Relaxed structures: NiSi

In NiSi, one Si atom in 16 was replaced by Ga, In or Sn. All runs used one cell of 32 atoms, in which the atoms and the lattice relaxed.

Ga substituting for Si in NiSi (Pmmn), 1 in 16, relaxed in r2SCAN:
{"group": "Fmm2", "cell": {"a": 11.9, "b": 13.097, "c": 9.36}, "sites": [["Ga", "4a", 0, 0, 0.3299], ["Ni", "4a", 0, 0, 0.0727], ["Ni", "4a", 0, 0, 0.5834], ["Ni", "8b", 0.25, 0.25, 0.0799], ["Ni", "8c", 0, 0.2497, 0.5781], ["Ni", "8d", 0.2493, 0, 0.5783], ["Ni", "16e", 0.126, 0.1256, 0.9209], ["Ni", "16e", 0.1295, 0.1284, 0.4228], ["Si", "4a", 0, 0, 0.8285], ["Si", "8b", 0.25, 0.25, 0.3274], ["Si", "8c", 0, 0.2487, 0.3286], ["Si", "8d", 0.2489, 0, 0.3282], ["Si", "16e", 0.1247, 0.1249, 0.1707], ["Si", "16e", 0.1249, 0.1251, 0.6717]]}

Ga substituting for Si in NiSi (Pmmn), 1 in 16, relaxed in PBEsol:
{"group": "Fmm2", "cell": {"a": 11.894, "b": 13.064, "c": 9.37}, "sites": [["Ga", "4a", 0, 0, 0.3302], ["Ni", "4a", 0, 0, 0.0728], ["Ni", "4a", 0, 0, 0.5832], ["Ni", "8b", 0.25, 0.25, 0.0798], ["Ni", "8c", 0, 0.2497, 0.5781], ["Ni", "8d", 0.2493, 0, 0.5783], ["Ni", "16e", 0.1259, 0.1256, 0.9209], ["Ni", "16e", 0.1294, 0.1283, 0.4229], ["Si", "4a", 0, 0, 0.8289], ["Si", "8b", 0.25, 0.25, 0.3279], ["Si", "8c", 0, 0.2487, 0.3291], ["Si", "8d", 0.249, 0, 0.3288], ["Si", "16e", 0.1246, 0.1248, 0.1703], ["Si", "16e", 0.1249, 0.1251, 0.6711]]}

In substituting for Si in NiSi (Pmmn), 1 in 16, relaxed in r2SCAN:
{"group": "Fmm2", "cell": {"a": 12.036, "b": 13.143, "c": 9.421}, "sites": [["In", "4a", 0, 0, 0.6658], ["Ni", "4a", 0, 0, 0.4064], ["Ni", "4a", 0, 0, 0.9321], ["Ni", "8b", 0.25, 0.25, 0.4194], ["Ni", "8c", 0, 0.2497, 0.4221], ["Ni", "8d", 0.2484, 0, 0.4214], ["Ni", "16e", 0.1272, 0.1266, 0.0799], ["Ni", "16e", 0.1354, 0.1324, 0.5763], ["Si", "4a", 0, 0, 0.1689], ["Si", "8b", 0.25, 0.25, 0.1748], ["Si", "8c", 0, 0.2482, 0.6711], ["Si", "8d", 0.2489, 0, 0.1718], ["Si", "16e", 0.1247, 0.1258, 0.3282], ["Si", "16e", 0.127, 0.1266, 0.832]]}

In substituting for Si in NiSi (Pmmn), 1 in 16, relaxed in PBEsol:
{"group": "Fmm2", "cell": {"a": 12.04, "b": 13.08, "c": 9.435}, "sites": [["In", "4a", 0, 0, 0.6658], ["Ni", "4a", 0, 0, 0.4069], ["Ni", "4a", 0, 0, 0.9319], ["Ni", "8b", 0.25, 0.25, 0.4195], ["Ni", "8c", 0, 0.2498, 0.4222], ["Ni", "8d", 0.2484, 0, 0.4213], ["Ni", "16e", 0.1272, 0.1266, 0.0799], ["Ni", "16e", 0.1352, 0.1323, 0.5761], ["Si", "4a", 0, 0, 0.1688], ["Si", "8b", 0.25, 0.25, 0.1745], ["Si", "8c", 0, 0.2483, 0.6705], ["Si", "8d", 0.2491, 0, 0.1712], ["Si", "16e", 0.1247, 0.1258, 0.3287], ["Si", "16e", 0.1268, 0.1263, 0.8324]]}

Sn substituting for Si in NiSi (Pmmn), 1 in 16, relaxed in r2SCAN:
{"group": "I4mm", "cell": {"a": 8.931, "c": 9.391}, "sites": [["Ni", "2a", 0, 0, 0.4084], ["Ni", "2a", 0, 0, 0.9307], ["Ni", "4b", 0, 0.5, 0.4208], ["Ni", "8c", 0.2499, 0.2499, 0.9217], ["Ni", "8d", 0, 0.2533, 0.0794], ["Ni", "8d", 0, 0.2654, 0.5761], ["Si", "2a", 0, 0, 0.1692], ["Si", "4b", 0, 0.5, 0.1748], ["Si", "8c", 0.2492, 0.2492, 0.1719], ["Si", "8d", 0, 0.2507, 0.3277], ["Si", "8d", 0, 0.2564, 0.8315], ["Sn", "2a", 0, 0, 0.6674]]}

Sn substituting for Si in NiSi (Pmmn), 1 in 16, relaxed in PBEsol:
{"group": "I4mm", "cell": {"a": 8.906, "c": 9.407}, "sites": [["Ni", "2a", 0, 0, 0.0696], ["Ni", "2a", 0, 0, 0.5914], ["Ni", "4b", 0, 0.5, 0.0792], ["Ni", "8c", 0.2499, 0.2499, 0.0783], ["Ni", "8d", 0, 0.2532, 0.9205], ["Ni", "8d", 0, 0.2653, 0.4241], ["Si", "2a", 0, 0, 0.8312], ["Si", "4b", 0, 0.5, 0.3256], ["Si", "8c", 0.2492, 0.2492, 0.8287], ["Si", "8d", 0, 0.2506, 0.6718], ["Si", "8d", 0, 0.2558, 0.1679], ["Sn", "2a", 0, 0, 0.3331]]}
